Cr3Mo (Fm-3m)

This crystal was modelled from Cr (Im-3m) by replacing 25% of the Cr by Mo in an ordered pattern.

VASP relaxed the cell in PBE, with PBE PAW potentials (Cr_pv, Mo_sv), a 500 eV cutoff, Gaussian smearing of 0.1 eV. A copy was also relaxed with the machine-learned potential MACE-MPA-0.

Computing times, on virtual CPUs of a shared server
Method | k-points | One run
PBE (VASP) | 12×12×12 | 56 s on 1 CPU
MACE-MPA-0 | n/a | under 1 s on 1 CPU
One run is the wall time to compute the 4-atom cell from scratch, at fixed geometry with those k-points, plus any analysis of its bands, orbitals and charges, which differs between methods.

The properties listed below are for a state with no moment on Cr. The plasma energy is the unscreened one, from the bands' slopes on the Fermi surface, which was sampled on a fine grid of its own, and not on the k-mesh. It is not the plasmon's energy, which is shifted by transitions between bands. Among metals that have been measured, Drude fits to optical data mostly come within 10% of such values for simple and noble metals. They are up to about 40% lower for transition metals and their compounds, and lower still for strongly correlated ones. The product ρλ of resistivity and mean free path follows from the Fermi surface alone, which was sampled on a fine grid of its own, and not on the k-mesh. It assumes one mean free path λ for all electrons, and gives neither ρ nor λ by itself. The smaller it is, the less resistivity a thin film's or wire's surfaces add. As a guide to real films it is rough: among metals that have been measured, fits to resistivity against thickness match it for some, and are larger for most, at times tenfold.

The crystal is cubic (Fm-3m). Its primitive cell in extended XYZ format, in Å:
4
Lattice="-2.9363 0 -2.9363 -2.9363 -2.9363 0 -2.9363 0 2.9363" pbc="T T T"
Mo 0 0 0
Cr -4.404 -1.468 1.468
Cr -2.936 0 0
Cr -4.404 -1.468 -1.468

Property | PBE | MACE-MPA-0
Formation energy (eV/atom) | 0.070 | 0.074
Volume per atom (Å³) | 12.66 | 12.96
Drude plasma energy (mean over directions), in eV | 5.49 | n/a
Resistivity times mean free path, ρλ (mean over directions), in 10⁻¹⁶ Ω m² | 7.63 | n/a

It has no band gap in PBE, and the states at the Fermi level are mainly Cr d.

At 0 K, PBE finds no imaginary vibration at the zone centre. In PBE it is unstable against its elements.